WTaSiGe3 (C2)

WTaSiGe3 was modelled from WTiSiGe3 (C2; itself made from TiGe2 by substitution) by replacing Ti by Hf, then replacing Hf by Ta.

We optimised the atoms and lattice with plane-wave r2SCAN in VASP, keeping the symmetry. For comparison we relaxed it with PBEsol (GPAW) and the machine-learned potential PET-OMat-S.

Computing times, on virtual CPUs of a shared Intel Xeon server
Method | k-points | One run
r2SCAN (VASP) | 9×9×8 | not given
r2SCAN (GPAW) | 9×9×8 | 3.5 min on 8 CPUs
PBEsol (GPAW) | 9×9×8 | 4.5 min on 2 CPUs
MS0 (VASP) | 9×9×8 | not given
r2SCAN+rVV10 (VASP) | 9×9×8 | not given
PET-OMat-S | n/a | under 1 s on 1 CPU
One run is the wall time to compute the 6-atom cell from scratch, at fixed geometry with those k-points, plus any analysis of its bands, orbitals and charges, which differs between methods.

The density of states is a broadened average over interpolated bands, and can be 20% or more from the value at the Fermi level itself.

{"space_group": "C2 (No. 5)", "abc_angstrom": [4.802, 8.871, 4.958], "angles": [90, 118.9, 90], "sites": [["Si", "2a", 0, 0.1516, 0], ["Ta", "2a", 0, 0.5009, 0], ["Ge", "2b", 0, 0.906, 0.5], ["Ge", "2a", 0, 0.8455, 0], ["Ge", "2b", 0, 0.5999, 0.5], ["W", "2b", 0, 0.2461, 0.5]]}

Method | Formation energy (eV/atom) | Volume per atom (Å³) | Bulk modulus (GPa) | Density of states at E_F (states/eV per atom)
r2SCAN | 0.005 | 15.41 | n/a | 0.39
PBEsol | −0.146 | 15.12 | n/a | 0.47
PET-OMat-S | −0.085 | 15.54 | 166 | n/a

It has no band gap in r2SCAN, and the states at the Fermi level are mainly W d and Ta d.

At 0 K, PET-OMat-S finds no imaginary vibration in a supercell of 48 atoms.